Relaxed structures: MnFe3

In MnFe3, one Fe atom in 18 was replaced by Cr or Ru. All runs used one cell of 24 atoms, in which the atoms and the lattice relaxed.

Cr substituting for Fe in MnFe3 (P63/mmc), 1 in 18, spin-polarized, relaxed in PBEsol:
24
Lattice="4.8805 0 3.8759 -2.4403 4.2297 3.8759 -2.4403 -4.2297 3.8759" pbc="T T T"
Fe -1.225 -0.707 2.897
Fe 1.223 -0.705 2.895
Fe 0.004 1.407 2.908
Fe -1.231 -3.525 4.836
Cr 0 -1.409 4.845
Mn 2.447 -1.418 4.836
Fe -1.219 0.72 4.837
Fe 3.667 0.709 4.843
Mn 0 2.817 4.845
Mn -2.447 -1.418 4.853
Fe 1.219 0.72 4.852
Fe -2.443 2.822 4.852
Mn -0.001 -2.828 6.803
Fe 2.44 -2.817 6.783
Fe -3.661 -0.707 6.784
Fe -1.223 -0.705 6.794
Fe 1.225 -0.707 6.793
Mn -2.44 1.402 6.763
Fe -0.004 1.407 6.781
Mn 2.44 1.409 6.783
Fe 1.22 3.523 6.782
Fe 0.002 -1.407 8.714
Fe -1.209 0.705 8.73
Fe 1.213 0.709 8.722

Cr substituting for Fe in MnFe3 (P63/mmc), 1 in 18, spin-polarized, relaxed in r2SCAN (doubtful):
24
Lattice="5.0491 0 4.2547 -2.573 4.7593 4.3157 -2.573 -4.7593 4.3157" pbc="T T T"
Fe -1.275 -0.645 3.221
Fe 1.198 -0.632 3.184
Fe -0.041 1.548 3.256
Mn 2.471 -1.712 5.331
Fe -1.392 -4.113 5.355
Mn -2.552 -1.712 5.407
Cr -0.04 -1.67 5.369
Fe -1.272 0.705 5.388
Fe 1.191 0.705 5.35
Fe 3.777 0.663 5.359
Mn -0.04 3.088 5.369
Fe -2.596 3.167 5.401
Fe 2.484 -3.192 7.497
Mn -0.07 -3.06 7.495
Fe -3.91 -0.654 7.509
Fe 1.194 -0.645 7.518
Fe -0.04 1.548 7.482
Mn 2.484 1.722 7.497
Fe 1.257 4.105 7.545
Fe -1.279 -0.632 7.555
Mn -2.583 1.699 7.559
Fe 1.191 0.663 9.634
Fe -0.058 -1.592 9.653
Fe -1.261 0.646 9.699

Ru substituting for Fe in MnFe3 (P63/mmc), 1 in 18, spin-polarized, relaxed in PBEsol (doubtful):
24
Lattice="4.9058 0 3.9031 -2.4529 4.2547 3.9031 -2.4529 -4.2547 3.9031" pbc="T T T"
Fe -1.24 -0.688 2.9
Fe 1.242 -0.693 2.9
Fe 0 1.409 2.927
Fe -1.252 -3.578 4.872
Mn -2.485 -1.418 4.883
Ru 0 -1.415 4.879
Mn 2.485 -1.418 4.875
Fe -1.233 0.732 4.874
Fe 1.233 0.732 4.884
Fe 3.693 0.709 4.877
Fe -2.454 2.846 4.88
Mn 0 2.83 4.879
Fe 2.453 -2.844 6.83
Fe -3.691 -0.706 6.83
Mn -2.455 1.391 6.804
Fe 0 1.409 6.831
Mn 2.453 1.42 6.83
Fe 1.238 3.548 6.831
Mn 0.001 -2.863 6.857
Fe -1.242 -0.693 6.858
Fe 1.24 -0.688 6.858
Fe 0.001 -1.408 8.78
Fe -1.201 0.676 8.789
Fe 1.213 0.709 8.784

Ru substituting for Fe in MnFe3 (P63/mmc), 1 in 18, spin-polarized, relaxed in r2SCAN (doubtful):
24
Lattice="5.0856 0 4.2883 -2.5548 4.7759 4.3033 -2.5548 -4.7759 4.3033" pbc="T T T"
Fe -1.247 -0.654 3.21
Fe 1.21 -0.65 3.214
Fe -0.005 1.573 3.222
Fe -1.333 -4.124 5.36
Mn -2.551 -1.697 5.383
Ru -0.01 -1.726 5.373
Mn 2.531 -1.697 5.363
Fe -1.234 0.697 5.36
Fe 1.215 0.697 5.386
Fe 3.842 0.683 5.38
Mn -0.01 3.081 5.373
Fe -2.562 3.209 5.377
Fe 2.533 -3.193 7.517
Fe -3.874 -0.658 7.506
Fe -1.23 -0.65 7.532
Fe 1.227 -0.654 7.536
Fe -0.015 1.573 7.524
Mn -2.559 1.677 7.477
Mn 2.533 1.727 7.517
Fe 1.299 4.118 7.543
Mn -0.016 -3.098 7.572
Fe -0.013 -1.567 9.672
Fe -1.241 0.652 9.689
Fe 1.224 0.683 9.654
